Relaxed structures: Sr3Zn2Sn2

Biaxial strain was applied to Sr3Zn2Sn2 in the (001) plane. Positive strain is tensile. Indices refer to the conventional cell of the ordered crystal (Immm). The atoms and the rest of the lattice relaxed, so that the only stress is the imposed one.

Sr3Zn2Sn2 (Immm), relaxed in BEEF-vdW (VASP):
{"group": "Immm", "cell": {"a": 4.68, "b": 4.913, "c": 19.63}, "sites": [["Sn", "4j", 0, 0.5, 0.1383], ["Sr", "2a", 0, 0, 0], ["Sr", "4j", 0, 0.5, 0.3185], ["Zn", "4i", 0, 0, 0.4357]]}

Sr3Zn2Sn2 (Immm), -3% biaxial strain in the (001) plane, relaxed in r2SCAN (VASP):
{"group": "Immm", "cell": {"a": 4.463, "b": 4.741, "c": 19.77}, "sites": [["Sn", "4j", 0, 0.5, 0.1362], ["Sr", "2a", 0, 0, 0], ["Sr", "4j", 0, 0.5, 0.3172], ["Zn", "4i", 0, 0, 0.4375]]}

Sr3Zn2Sn2 (Immm), -3% biaxial strain in the (001) plane, relaxed in PBEsol (VASP):
{"group": "Immm", "cell": {"a": 4.425, "b": 4.669, "c": 19.645}, "sites": [["Sn", "4j", 0, 0.5, 0.1366], ["Sr", "2a", 0, 0, 0], ["Sr", "4j", 0, 0.5, 0.3166], ["Zn", "4i", 0, 0, 0.4379]]}

Sr3Zn2Sn2 (Immm), -3% biaxial strain in the (001) plane, relaxed in BEEF-vdW (VASP):
{"group": "Immm", "cell": {"a": 4.539, "b": 4.767, "c": 20.095}, "sites": [["Sn", "4j", 0, 0.5, 0.1382], ["Sr", "2a", 0, 0, 0], ["Sr", "4j", 0, 0.5, 0.3172], ["Zn", "4i", 0, 0, 0.4374]]}

Sr3Zn2Sn2 (Immm), -1.5% biaxial strain in the (001) plane, relaxed in r2SCAN (VASP):
{"group": "Immm", "cell": {"a": 4.532, "b": 4.814, "c": 19.505}, "sites": [["Sn", "4j", 0, 0.5, 0.1362], ["Sr", "2a", 0, 0, 0], ["Sr", "4j", 0, 0.5, 0.3179], ["Zn", "4i", 0, 0, 0.4366]]}

Sr3Zn2Sn2 (Immm), -1.5% biaxial strain in the (001) plane, relaxed in PBEsol (VASP):
{"group": "Immm", "cell": {"a": 4.493, "b": 4.741, "c": 19.349}, "sites": [["Sn", "4j", 0, 0.5, 0.1367], ["Sr", "2a", 0, 0, 0], ["Sr", "4j", 0, 0.5, 0.3174], ["Zn", "4i", 0, 0, 0.4367]]}

Sr3Zn2Sn2 (Immm), -1.5% biaxial strain in the (001) plane, relaxed in BEEF-vdW (VASP):
{"group": "Immm", "cell": {"a": 4.609, "b": 4.84, "c": 19.83}, "sites": [["Sn", "4j", 0, 0.5, 0.1382], ["Sr", "2a", 0, 0, 0], ["Sr", "4j", 0, 0.5, 0.3179], ["Zn", "4i", 0, 0, 0.4364]]}

Sr3Zn2Sn2 (Immm), +1.5% biaxial strain in the (001) plane, relaxed in r2SCAN (VASP):
{"group": "Immm", "cell": {"a": 4.67, "b": 4.96, "c": 19.132}, "sites": [["Sn", "4j", 0, 0.5, 0.1363], ["Sr", "2a", 0, 0, 0], ["Sr", "4j", 0, 0.5, 0.3189], ["Zn", "4i", 0, 0, 0.4354]]}

Sr3Zn2Sn2 (Immm), +1.5% biaxial strain in the (001) plane, relaxed in PBEsol (VASP):
{"group": "Immm", "cell": {"a": 4.63, "b": 4.885, "c": 18.954}, "sites": [["Sn", "4j", 0, 0.5, 0.1366], ["Sr", "2a", 0, 0, 0], ["Sr", "4j", 0, 0.5, 0.3186], ["Zn", "4i", 0, 0, 0.4354]]}

Sr3Zn2Sn2 (Immm), +1.5% biaxial strain in the (001) plane, relaxed in BEEF-vdW (VASP):
{"group": "Immm", "cell": {"a": 4.75, "b": 4.988, "c": 19.462}, "sites": [["Sn", "4j", 0, 0.5, 0.1384], ["Sr", "2a", 0, 0, 0], ["Sr", "4j", 0, 0.5, 0.319], ["Zn", "4i", 0, 0, 0.4351]]}

Sr3Zn2Sn2 (Immm), +3% biaxial strain in the (001) plane, relaxed in r2SCAN (VASP):
{"group": "Immm", "cell": {"a": 4.739, "b": 5.034, "c": 18.991}, "sites": [["Sn", "4j", 0, 0.5, 0.1363], ["Sr", "2a", 0, 0, 0], ["Sr", "4j", 0, 0.5, 0.3194], ["Zn", "4i", 0, 0, 0.4349]]}

Sr3Zn2Sn2 (Immm), +3% biaxial strain in the (001) plane, relaxed in PBEsol (VASP):
{"group": "Immm", "cell": {"a": 4.699, "b": 4.957, "c": 18.804}, "sites": [["Sn", "4j", 0, 0.5, 0.1365], ["Sr", "2a", 0, 0, 0], ["Sr", "4j", 0, 0.5, 0.319], ["Zn", "4i", 0, 0, 0.4348]]}

Sr3Zn2Sn2 (Immm), +3% biaxial strain in the (001) plane, relaxed in BEEF-vdW (VASP):
{"group": "Immm", "cell": {"a": 4.82, "b": 5.062, "c": 19.316}, "sites": [["Sn", "4j", 0, 0.5, 0.1384], ["Sr", "2a", 0, 0, 0], ["Sr", "4j", 0, 0.5, 0.3195], ["Zn", "4i", 0, 0, 0.4346]]}

Sr3Zn2Sn2 (Immm), +3% biaxial strain in the (001) plane, other dimensions held, relaxed in r2SCAN (VASP):
{"group": "Immm", "cell": {"a": 4.739, "b": 5.034, "c": 19.307}, "sites": [["Sn", "4j", 0, 0.5, 0.1359], ["Sr", "2a", 0, 0, 0], ["Sr", "4j", 0, 0.5, 0.3195], ["Zn", "4i", 0, 0, 0.4354]]}

Sr3Zn2Sn2 (Immm), +3% biaxial strain in the (001) plane, other dimensions held, relaxed in PBEsol (VASP):
{"group": "Immm", "cell": {"a": 4.699, "b": 4.957, "c": 19.13}, "sites": [["Sn", "4j", 0, 0.5, 0.1361], ["Sr", "2a", 0, 0, 0], ["Sr", "4j", 0, 0.5, 0.3191], ["Zn", "4i", 0, 0, 0.4354]]}

Sr3Zn2Sn2 (Immm), +3% biaxial strain in the (001) plane, other dimensions held, relaxed in BEEF-vdW (VASP):
{"group": "Immm", "cell": {"a": 4.82, "b": 5.062, "c": 19.631}, "sites": [["Sn", "4j", 0, 0.5, 0.138], ["Sr", "2a", 0, 0, 0], ["Sr", "4j", 0, 0.5, 0.3195], ["Zn", "4i", 0, 0, 0.4351]]}
